Relaxed structures: Fe3Al

In Fe3Al, one Al atom in 8 was replaced by Ni or Ga. All runs used one cell of 32 atoms, in which the atoms and the lattice relaxed.

Fe3Al (Fm-3m), spin-polarized, relaxed in r2SCAN:
{"group": "Fm-3m", "cell": {"a": 5.782}, "sites": [["Al", "4b", 0, 0, 0.5], ["Fe", "4a", 0, 0, 0], ["Fe", "8c", 0.25, 0.25, 0.25]]}

Ni substituting for Al in Fe3Al (Fm-3m), 1 in 8, spin-polarized, relaxed in r2SCAN:
{"group": "Fm-3m", "cell": {"a": 11.561}, "sites": [["Al", "4a", 0, 0, 0], ["Al", "24d", 0, 0.25, 0.25], ["Fe", "8c", 0.25, 0.25, 0.25], ["Fe", "24e", 0, 0, 0.2462], ["Fe", "32f", 0.1213, 0.1213, 0.3787], ["Fe", "32f", 0.1251, 0.1251, 0.1251], ["Ni", "4b", 0, 0, 0.5]]}

Ni substituting for Al in Fe3Al (Fm-3m), 1 in 8, spin-polarized, relaxed in PBEsol:
{"group": "Fm-3m", "cell": {"a": 11.311}, "sites": [["Al", "4a", 0, 0, 0], ["Al", "24d", 0, 0.25, 0.25], ["Fe", "8c", 0.25, 0.25, 0.25], ["Fe", "24e", 0, 0, 0.249], ["Fe", "32f", 0.1232, 0.1232, 0.3768], ["Fe", "32f", 0.1254, 0.1254, 0.1254], ["Ni", "4b", 0, 0, 0.5]]}

Ga substituting for Al in Fe3Al (Fm-3m), 1 in 8, spin-polarized, relaxed in r2SCAN:
{"group": "Fm-3m", "cell": {"a": 11.566}, "sites": [["Al", "4a", 0, 0, 0], ["Al", "24d", 0, 0.25, 0.25], ["Fe", "8c", 0.25, 0.25, 0.25], ["Fe", "24e", 0, 0, 0.2492], ["Fe", "32f", 0.1248, 0.1248, 0.3752], ["Fe", "32f", 0.1251, 0.1251, 0.1251], ["Ga", "4b", 0, 0, 0.5]]}

Ga substituting for Al in Fe3Al (Fm-3m), 1 in 8, spin-polarized, relaxed in PBEsol:
{"group": "Fm-3m", "cell": {"a": 11.325}, "sites": [["Al", "4a", 0, 0, 0], ["Al", "24d", 0, 0.25, 0.25], ["Fe", "8c", 0.25, 0.25, 0.25], ["Fe", "24e", 0, 0, 0.2491], ["Fe", "32f", 0.1248, 0.1248, 0.3752], ["Fe", "32f", 0.1251, 0.1251, 0.1251], ["Ga", "4b", 0, 0, 0.5]]}
